Relaxed structures: CdS

Biaxial strain was applied to CdS in the (0001) plane. Positive strain is tensile. The atoms and the rest of the lattice relaxed, so that the only stress is the imposed one.

CdS (P63mc), +1.5% biaxial strain in the (0001) plane, relaxed in r2SCAN (VASP):
{"group": "P6_3mc", "cell": {"a": 4.23, "c": 6.675}, "sites": [["Cd", "2b", "1/3", "2/3", 0.9956], ["S", "2b", "1/3", "2/3", 0.3794]]}

CdS (P63mc), +1.5% biaxial strain in the (0001) plane, relaxed in LDA (VASP):
{"group": "P6_3mc", "cell": {"a": 4.147, "c": 6.559}, "sites": [["Cd", "2b", "1/3", "2/3", 0.9959], ["S", "2b", "1/3", "2/3", 0.3791]]}

CdS (P63mc), +1.5% biaxial strain in the (0001) plane, relaxed in PBEsol+D3 (SIESTA):
{"group": "P6_3mc", "cell": {"a": 4.165, "c": 6.525}, "sites": [["Cd", "2b", "1/3", "2/3", 0.9944], ["S", "2b", "1/3", "2/3", 0.3806]]}

CdS (P63mc), +3% biaxial strain in the (0001) plane, relaxed in r2SCAN (VASP):
{"group": "P6_3mc", "cell": {"a": 4.293, "c": 6.573}, "sites": [["Cd", "2b", "1/3", "2/3", 0.992], ["S", "2b", "1/3", "2/3", 0.383]]}

CdS (P63mc), +3% biaxial strain in the (0001) plane, relaxed in PBEsol (Quantum ESPRESSO):
{"group": "P6_3mc", "cell": {"a": 4.248, "c": 6.514}, "sites": [["Cd", "2b", "1/3", "2/3", 0.9923], ["S", "2b", "1/3", "2/3", 0.3827]]}

CdS (P63mc), +3% biaxial strain in the (0001) plane, relaxed in LDA (VASP):
{"group": "P6_3mc", "cell": {"a": 4.208, "c": 6.459}, "sites": [["Cd", "2b", "1/3", "2/3", 0.9923], ["S", "2b", "1/3", "2/3", 0.3827]]}

CdS (P63mc), +3% biaxial strain in the (0001) plane, relaxed in PBEsol+D3 (SIESTA):
{"group": "P6_3mc", "cell": {"a": 4.227, "c": 6.412}, "sites": [["Cd", "2b", "1/3", "2/3", 0.9902], ["S", "2b", "1/3", "2/3", 0.3848]]}

CdS (P63mc), +4.5% biaxial strain in the (0001) plane, relaxed in r2SCAN (VASP):
{"group": "P6_3mc", "cell": {"a": 4.355, "c": 6.467}, "sites": [["Cd", "2b", "1/3", "2/3", 0.9883], ["S", "2b", "1/3", "2/3", 0.3867]]}

CdS (P63mc), +4.5% biaxial strain in the (0001) plane, relaxed in PBEsol (Quantum ESPRESSO):
{"group": "P6_3mc", "cell": {"a": 4.309, "c": 6.412}, "sites": [["Cd", "2b", "1/3", "2/3", 0.9887], ["S", "2b", "1/3", "2/3", 0.3863]]}

CdS (P63mc), +4.5% biaxial strain in the (0001) plane, relaxed in LDA (VASP):
{"group": "P6_3mc", "cell": {"a": 4.269, "c": 6.353}, "sites": [["Cd", "2b", "1/3", "2/3", 0.9884], ["S", "2b", "1/3", "2/3", 0.3866]]}

CdS (P63mc), +4.5% biaxial strain in the (0001) plane, relaxed in PBEsol+D3 (SIESTA):
{"group": "P6_3mc", "cell": {"a": 4.288, "c": 6.296}, "sites": [["Cd", "2b", "1/3", "2/3", 0.9858], ["S", "2b", "1/3", "2/3", 0.3892]]}

CdS (P63mc), +4.5% biaxial strain in the (0001) plane, other dimensions held, relaxed in r2SCAN (VASP):
{"group": "P6_3mc", "cell": {"a": 4.355, "c": 6.774}, "sites": [["Cd", "2b", "1/3", "2/3", 0.9948], ["S", "2b", "1/3", "2/3", 0.3802]]}

CdS (P63mc), +4.5% biaxial strain in the (0001) plane, other dimensions held, relaxed in PBEsol (Quantum ESPRESSO):
{"group": "P6_3mc", "cell": {"a": 4.309, "c": 6.71}, "sites": [["Cd", "2b", "1/3", "2/3", 0.9951], ["S", "2b", "1/3", "2/3", 0.3799]]}

CdS (P63mc), +4.5% biaxial strain in the (0001) plane, other dimensions held, relaxed in LDA (VASP):
{"group": "P6_3mc", "cell": {"a": 4.269, "c": 6.659}, "sites": [["Cd", "2b", "1/3", "2/3", 0.995], ["S", "2b", "1/3", "2/3", 0.38]]}

CdS (P63mc), +4.5% biaxial strain in the (0001) plane, other dimensions held, relaxed in PBEsol+D3 (SIESTA):
{"group": "P6_3mc", "cell": {"a": 4.288, "c": 6.64}, "sites": [["Cd", "2b", "1/3", "2/3", 0.9938], ["S", "2b", "1/3", "2/3", 0.3812]]}
